Relaxed structures: NiAuSn2

Films of NiAuSn2 with (11-20) faces were cut to different thicknesses. Each has the bulk's composition, and bare surfaces. The in-plane lattice was held at the bulk's, and all atoms relaxed.

The (11-20) surface of NiAuSn2 (P-3m1), 8.4 Å film, relaxed in PBE (VASP):
16
Lattice="5.3487 0 0 0 7.2377 0 0 0 19.2684" pbc="T T F"
Sn 4.279 1.254 6.448
Sn 1.069 5.984 6.448
Au 2.674 3.619 6.601
Ni 0 3.619 6.658
Au 2.674 0 8.494
Ni 0 0 8.574
Sn 1.132 2.395 8.618
Sn 4.217 4.843 8.618
Sn 4.217 1.224 10.651
Ni 0 3.619 10.694
Sn 1.132 6.014 10.651
Au 2.674 3.619 10.774
Ni 0 0 12.61
Au 2.674 0 12.667
Sn 1.069 2.365 12.821
Sn 4.279 4.873 12.821
